Relaxed structures: TiMoSe4

One point defect at a time was put into TiMoSe4: Mo-on-Ti antisite; Se-on-Mo antisite. The perfect cell has 36 atoms. Its lattice was held, and the atoms relaxed.

A neutral Mo-on-Ti antisite in TiMoSe4 (Cm), 36-atom cell, relaxed in r2SCAN+D3(BJ):
36
Lattice="5.5394 -5.0464 5.7189 -5.5394 -5.0464 -5.7189 7.2269 -5.0464 -5.9833" pbc="T T T"
Mo 1.406 -10.068 -9.69
Se 2.747 -10.072 -7.545
Se 2.747 -6.75 -7.545
Mo 0.978 -8.411 -6.771
Se 5.497 -13.457 -5.226
Se 5.497 -10.11 -5.199
Se 5.497 -6.712 -5.199
Se -0.958 -8.411 -5.143
Se -0.9 -5.04 -5.092
Se 2.374 -8.411 -4.658
Se 2.302 -5.038 -4.626
Mo 6.946 -11.799 -3.971
Mo 0.576 -10.032 -3.982
Mo 6.961 -8.411 -4.023
Mo 0.576 -6.789 -3.982
Se 5.041 -11.797 -2.298
Se 5.084 -8.411 -2.306
Se 5.041 -5.025 -2.298
Se -1.313 -6.738 -2.226
Se -1.326 -3.364 -2.185
Se 1.882 -10.084 -1.764
Se 8.247 -8.411 -1.841
Se 1.882 -6.738 -1.764
Se 1.878 -3.364 -1.725
Ti 6.527 -10.154 -1.114
Ti 6.527 -6.668 -1.114
Ti 0.149 -8.411 -1.021
Ti 0.145 -5.065 -0.998
Ti 0.145 -1.663 -0.998
Se 4.639 -6.735 0.627
Se 7.842 -6.737 1.092
Se 1.453 -8.411 1.214
Se 1.452 -5.065 1.238
Se 1.452 -1.664 1.238
Mo 6.104 -8.411 1.809
Se 4.227 -5.036 3.493

A neutral Mo-on-Ti antisite in TiMoSe4 (Cm), 36-atom cell, relaxed in rVV10:
36
Lattice="5.5615 -5.1256 5.8118 -5.5615 -5.1256 -5.8118 7.2821 -5.1256 -6.1061" pbc="T T T"
Mo 1.434 -10.229 -9.867
Se 2.799 -10.232 -7.683
Se 2.799 -6.853 -7.683
Mo 0.999 -8.543 -6.893
Se 5.523 -13.668 -5.338
Se 5.523 -10.268 -5.314
Se 5.523 -6.818 -5.314
Se -0.97 -8.543 -5.236
Se -0.914 -5.118 -5.192
Se 2.417 -8.543 -4.74
Se 2.345 -5.116 -4.716
Mo 6.996 -11.982 -4.055
Mo 0.588 -10.195 -4.052
Mo 7.012 -8.543 -4.11
Mo 0.588 -6.89 -4.052
Se 5.056 -11.98 -2.352
Se 5.105 -8.543 -2.358
Se 5.056 -5.106 -2.352
Se -1.335 -6.845 -2.264
Se -1.35 -3.417 -2.224
Se 8.313 -8.543 -1.886
Se 1.912 -10.242 -1.791
Se 1.912 -6.843 -1.791
Se 1.908 -3.417 -1.752
Ti 6.569 -10.318 -1.147
Ti 6.569 -6.767 -1.147
Ti 0.152 -8.543 -1.036
Ti 0.147 -5.144 -1.019
Ti 0.147 -1.69 -1.019
Se 4.647 -6.842 0.62
Se 7.907 -6.844 1.095
Se 1.477 -8.543 1.236
Se 1.476 -5.144 1.255
Se 1.476 -1.69 1.255
Mo 6.137 -8.543 1.832
Se 4.226 -5.115 3.548

A neutral Se-on-Mo antisite in TiMoSe4 (Cm), 36-atom cell, relaxed in r2SCAN+D3(BJ):
36
Lattice="5.5394 -5.0464 5.7189 -5.5394 -5.0464 -5.7189 7.2269 -5.0464 -5.9833" pbc="T T T"
Se 1.316 -9.32 -9.34
Se 2.767 -6.741 -7.516
Se 2.762 -10.133 -7.392
Ti 0.958 -8.391 -6.81
Se 5.428 -13.304 -5.385
Se 5.456 -10.155 -5.255
Se 5.895 -6.779 -5.194
Se -0.895 -5.07 -5.098
Se -0.908 -8.407 -5.04
Se 8.294 -6.775 -4.849
Se 2.275 -8.407 -4.603
Se 2.298 -5.074 -4.647
Mo 6.941 -11.729 -3.977
Mo 6.948 -8.683 -3.968
Mo 0.564 -3.405 -3.88
Mo 0.557 -6.717 -3.847
Se 4.998 -11.774 -2.295
Se 5.04 -8.439 -2.329
Se -1.377 -6.715 -2.215
Se -1.383 -3.411 -2.239
Se 4.937 -5.095 -2.142
Se 8.287 -8.443 -1.853
Se 1.912 -10.1 -1.711
Se 1.909 -6.719 -1.726
Se 1.943 -3.414 -1.749
Ti 0.179 -1.751 -1.252
Ti 6.525 -10.132 -1.17
Ti 0.14 -8.388 -1.083
Ti 6.524 -6.755 -1.075
Ti 0.143 -5.04 -1.065
Se 4.641 -6.753 0.654
Se 1.524 -8.281 1.073
Se 7.833 -6.747 1.116
Se 1.495 -5.115 1.195
Mo 6.091 -5.076 1.875
Se 4.165 -5.06 3.53

A neutral Se-on-Mo antisite in TiMoSe4 (Cm), 36-atom cell, relaxed in rVV10:
36
Lattice="5.5615 -5.1256 5.8118 -5.5615 -5.1256 -5.8118 7.2821 -5.1256 -6.1061" pbc="T T T"
Se 1.337 -9.479 -9.502
Se 2.816 -6.847 -7.652
Se 2.814 -10.293 -7.505
Ti 0.976 -8.524 -6.925
Se 5.448 -13.512 -5.514
Se 5.477 -10.315 -5.367
Se 5.906 -6.895 -5.318
Se -0.909 -5.146 -5.201
Se -0.921 -8.537 -5.132
Se 2.321 -8.537 -4.686
Se 2.351 -5.148 -4.739
Mo 6.994 -11.919 -4.066
Mo 6.994 -8.818 -4.055
Mo 0.578 -3.46 -3.957
Mo 0.575 -6.815 -3.932
Se 5.061 -8.566 -2.382
Se 5.02 -11.958 -2.349
Se -1.395 -6.817 -2.267
Se -1.406 -3.465 -2.281
Se 4.942 -5.178 -2.175
Se 8.351 -8.569 -1.901
Se 1.935 -6.819 -1.765
Se 1.97 -3.468 -1.777
Se 1.938 -10.259 -1.739
Ti 0.179 -1.781 -1.269
Ti 6.569 -10.292 -1.202
Ti 0.14 -8.515 -1.098
Ti 6.567 -6.857 -1.085
Ti 0.141 -5.116 -1.079
Se 4.648 -6.861 0.656
Se 1.557 -8.41 1.077
Se 7.903 -6.855 1.13
Se 1.104 -1.77 1.146
Se 1.522 -5.192 1.215
Mo 6.128 -5.159 1.893
Se 4.168 -5.138 3.583
